Relaxed structures: InGaPSb

In InGaPSb, every P atom was replaced by N or As. Each began in the structure of InGaPSb, and the atoms and the lattice relaxed within its symmetry.

InGaPSb (P3m1), relaxed in WC (GPAW):
{"group": "P3m1", "cell": {"a": 4.204, "c": 7.055}, "sites": [["Ga", "1c", "2/3", "1/3", 0.9785], ["In", "1a", 0, 0, 0.5288], ["P", "1a", 0, 0, 0.8882], ["Sb", "1c", "2/3", "1/3", 0.3543]]}

InGaAsSb (P3m1), relaxed in WC (GPAW):
{"group": "P3m1", "cell": {"a": 4.293, "c": 7.138}, "sites": [["As", "1a", 0, 0, 0.8876], ["Ga", "1c", "2/3", "1/3", 0.9859], ["In", "1a", 0, 0, 0.5191], ["Sb", "1c", "2/3", "1/3", 0.3572]]}

InGaAsSb (P3m1), held on the lattice of InGaPSb, relaxed in r2SCAN (VASP):
{"group": "P3m1", "cell": {"a": 4.226, "c": 7.09}, "sites": [["As", "1a", 0, 0, 0.888], ["Ga", "1c", "2/3", "1/3", 0.9861], ["In", "1a", 0, 0, 0.5208], ["Sb", "1c", "2/3", "1/3", 0.3549]]}

InGaAsSb (P3m1), held on the lattice of InGaPSb, relaxed in PBEsol (Quantum ESPRESSO):
{"group": "P3m1", "cell": {"a": 4.195, "c": 7.06}, "sites": [["As", "1a", 0, 0, 0.8888], ["Ga", "1c", "2/3", "1/3", 0.985], ["In", "1a", 0, 0, 0.5221], ["Sb", "1c", "2/3", "1/3", 0.3538]]}

InGaAsSb (P3m1), held on the lattice of InGaPSb, relaxed in WC (GPAW):
{"group": "P3m1", "cell": {"a": 4.205, "c": 7.052}, "sites": [["As", "1a", 0, 0, 0.8883], ["Ga", "1c", "2/3", "1/3", 0.9853], ["In", "1a", 0, 0, 0.5213], ["Sb", "1c", "2/3", "1/3", 0.3549]]}
